Relaxed structures: LiCaAgAl

Hydrostatic pressure was applied to LiCaAgAl. The atoms and the lattice relaxed at each pressure.

LiCaAgAl (F-43m), at 2.5 GPa, relaxed in PBEsol (VASP):
{"group": "F-43m", "cell": {"a": 6.65}, "sites": [["Ag", "4c", 0.25, 0.25, 0.25], ["Al", "4b", 0, 0, 0.5], ["Ca", "4d", 0.25, 0.25, 0.75], ["Li", "4a", 0, 0, 0]]}

LiCaAgAl (F-43m), at 5 GPa, relaxed in PBEsol (VASP):
{"group": "F-43m", "cell": {"a": 6.562}, "sites": [["Ag", "4c", 0.25, 0.25, 0.25], ["Al", "4b", 0, 0, 0.5], ["Ca", "4d", 0.25, 0.25, 0.75], ["Li", "4a", 0, 0, 0]]}

LiCaAgAl (F-43m), at 7.5 GPa, relaxed in PBEsol (VASP):
{"group": "F-43m", "cell": {"a": 6.487}, "sites": [["Ag", "4c", 0.25, 0.25, 0.25], ["Al", "4b", 0, 0, 0.5], ["Ca", "4d", 0.25, 0.25, 0.75], ["Li", "4a", 0, 0, 0]]}

LiCaAgAl (F-43m), at 10 GPa, relaxed in PBEsol (VASP):
{"group": "F-43m", "cell": {"a": 6.421}, "sites": [["Ag", "4c", 0.25, 0.25, 0.25], ["Al", "4b", 0, 0, 0.5], ["Ca", "4d", 0.25, 0.25, 0.75], ["Li", "4a", 0, 0, 0]]}
